Relaxed structures: As2Sb2SeTe5

In As2Sb2SeTe5, every As atom was replaced by Sc, Ga or In. Each began in the structure of As2Sb2SeTe5, and the atoms and the lattice relaxed within its symmetry.

As2Sb2SeTe5 (Pm), relaxed in PBE+D3(BJ) (VASP):
{"group": "Pm", "cell": {"a": 7.124, "b": 4.124, "c": 9.894, "beta": 103.58}, "sites": [["As", "1a", 0.6068, 0, 0.7987], ["As", "1b", 0.0833, 0.5, 0.7934], ["Sb", "1a", 0.3992, 0, 0.1929], ["Sb", "1b", 0.8951, 0.5, 0.1964], ["Se", "1b", 0.7242, 0.5, 0.6565], ["Te", "1a", 0.2139, 0, 0.638], ["Te", "1a", 0.7902, 0, 0.3838], ["Te", "1a", 0.9953, 0, 0.9854], ["Te", "1b", 0.2976, 0.5, 0.3793], ["Te", "1b", 0.4946, 0.5, 0.9755]]}

Sc2Sb2SeTe5 (Pm), relaxed in PBE+D3(BJ) (VASP):
{"group": "Pm", "cell": {"a": 7.126, "b": 4.117, "c": 10.177, "beta": 103.34}, "sites": [["Sb", "1a", 0.4009, 0, 0.1935], ["Sb", "1b", 0.8972, 0.5, 0.2016], ["Sc", "1a", 0.6098, 0, 0.7945], ["Sc", "1b", 0.0889, 0.5, 0.7991], ["Se", "1b", 0.723, 0.5, 0.6655], ["Te", "1a", 0.2151, 0, 0.6433], ["Te", "1a", 0.7863, 0, 0.3752], ["Te", "1a", 0.9938, 0, 0.9835], ["Te", "1b", 0.2932, 0.5, 0.3688], ["Te", "1b", 0.4918, 0.5, 0.9751]]}

In2Sb2SeTe5 (Pm), held on the lattice of As2Sb2SeTe5, relaxed in PBE+D3(BJ) (VASP):
{"group": "Pm", "cell": {"a": 7.122, "b": 4.118, "c": 9.962, "beta": 103.43}, "sites": [["In", "1a", 0.604, 0, 0.7848], ["In", "1b", 0.0925, 0.5, 0.799], ["Sb", "1a", 0.399, 0, 0.1913], ["Sb", "1b", 0.8983, 0.5, 0.2065], ["Se", "1b", 0.7212, 0.5, 0.6472], ["Te", "1a", 0.2086, 0, 0.6318], ["Te", "1a", 0.7847, 0, 0.384], ["Te", "1a", 0.9932, 0, 0.9922], ["Te", "1b", 0.2976, 0.5, 0.3769], ["Te", "1b", 0.5008, 0.5, 0.9864]]}
